Mg2ZnAl (P1)

This crystal was built from Mg2CuAl (P63/mmc) by replacing Cu by Zn, then relaxing it anew from a structure of space group Amm2, then rearranging the Al and Zn atoms into a pattern of space group P1.

Structure relaxed by r2SCAN in the program VASP. Relaxed separately: the machine-learned potential MACE-MPA-0.

Computing times, on virtual CPUs of a shared Intel Xeon server
Method | k-points | One run
r2SCAN (VASP) | 5×5×5 | not given
r2SCAN (GPAW) | 5×5×5 | 16 min on 8 CPUs
r2SCAN-L (VASP) | 5×5×5 | not given
MACE-MPA-0 | n/a | under 1 s on 1 CPU
One run is the wall time to compute the 16-atom cell from scratch, at fixed geometry with those k-points, plus any analysis of its bands, orbitals and charges, which differs between methods.

The density of states is a broadened average over interpolated bands, and can be 20% or more from the value at the Fermi level itself.

The crystal is triclinic, P1 (No. 1), with a = 7.059 Å, b = 7.078 Å, c = 7.125 Å, α = 66.1°, β = 66.2°, γ = 76.2°. Its sites are Mg (0.004, 0.990, 0.996), (0.245, 0.273, 0.505), (0.488, 0.505, 0.000), (0.763, 0.743, 0.498), (0.254, 0.729, 0.663), (0.509, 0.991, 0.163), (0.736, 0.257, 0.668), (0.997, 0.508, 0.173); Al (0.456, 0.954, 0.783), (0.699, 0.202, 0.297), (0.932, 0.436, 0.835), (0.057, 0.054, 0.368); Zn (0.210, 0.711, 0.283), (0.809, 0.808, 0.851), (0.285, 0.283, 0.899), (0.558, 0.558, 0.353).

Method | Formation energy (eV/atom) | Volume per atom (Å³) | Bulk modulus (GPa) | Density of states within 0.4 eV of E_F (states/eV per atom)
r2SCAN | −0.035 | 18.54 | n/a | 0.31
MACE-MPA-0 | −0.046 | 19.04 | 50 | n/a

It has no band gap in r2SCAN.

At 0 K, MACE-MPA-0 finds no imaginary vibration at the zone centre.